Computed properties of Ti2MnPd2CoAl2 (P-4m2)

This crystal was modelled from Ti2MnRh2CoAl2 (P-4m2) by replacing Rh by Pd.

How was it computed?
Structure relaxed by PBEsol in our DFT code. Also run on that structure: r2SCAN (VASP). Relaxed separately: the hybrid HSE06 (our DFT code) and the machine-learned potential PET-OMat-S.

Computing times, on virtual CPUs of a shared AMD EPYC server
Method | k-points | One run
PBEsol (our DFT code) | 9×9×6 | 2.4 min on 1 CPU
r2SCAN (VASP) | 9×9×6 | not given
HSE06 (our DFT code) | 7×7×5 | 1.8 min on 8 CPUs
HISS (our DFT code) | 7×7×5 | 2 min on 8 CPUs
PET-OMat-S | n/a | under 1 s on 1 CPU
PBEsol+DMFT (w2dynamics) | 10×10×8 | not given
One run is the wall time to compute the 8-atom cell from scratch, at fixed geometry with those k-points, plus any analysis of its bands, orbitals and charges, which differs between methods. DMFT's k-points and times are for primitive cells, which can have fewer atoms, and one run covers its bands and all the iterations of its loop.

The formation energy's elemental references include antiferromagnetic fcc Mn. HSE06 tends to make a metal's bands too wide and its moments too large, so a GGA is often nearer to measurement. The density of states is a broadened average over interpolated bands, and can be 20% or more from the value at the Fermi level itself. Bulk Ti2MnPd2CoAl2 was computed with parallel spins. At its relaxed geometry under PBEsol, one antiparallel start ends within 15 meV per magnetic atom, so the true order is left open.

Where are the atoms?
The crystal is tetragonal, P-4m2 (No. 115), with a = 4.211 Å, c = 6.033 Å. Its sites are Al 2g (1/2, 0, 0.251); Ti 2g (0, 1/2, 0.250); Mn 1a (0, 0, 0); Co 1c (1/2, 1/2, 1/2); Pd 1b (1/2, 1/2, 0), 1d (0, 0, 1/2).

What does the calculation predict?
Formation energy (eV/atom): PBEsol gives −0.588, PET-OMat-S gives −0.578
Spin moment per atom (μB): PBEsol gives 0.04, HSE06 gives 0.24, r2SCAN gives 0.21
Volume per atom (Å³): PBEsol gives 13.37, PET-OMat-S gives 13.85
Bulk modulus (GPa): PET-OMat-S gives 158
Density of states at E_F (states/eV per atom): PBEsol gives 0.62, HSE06 gives 0.17, r2SCAN gives 0.37

It has no band gap in PBEsol. It has none in HSE06 or HISS either. With 12×12×8 k-points in place of 9×9×6, PBEsol gives a spin moment per atom of 0.00 μB. Dynamical mean-field theory (PBEsol+DMFT in w2dynamics; U = 7.3 eV and J = 0.88 eV on Co d; U = 6 eV and J = 0.76 eV on Mn d; U = 5.1 eV and J = 0.7 eV on Pd d; U = 3.7 eV and J = 0.57 eV on Ti d) describes the paramagnet at 600 K. Such results depend on U and J. The paramagnet is a Fermi liquid. It has a mass enhancement of 1.4 and no large unscreened d moment.

What is known of its stability?
At 0 K, PET-OMat-S finds no imaginary vibration in a supercell of 64 atoms.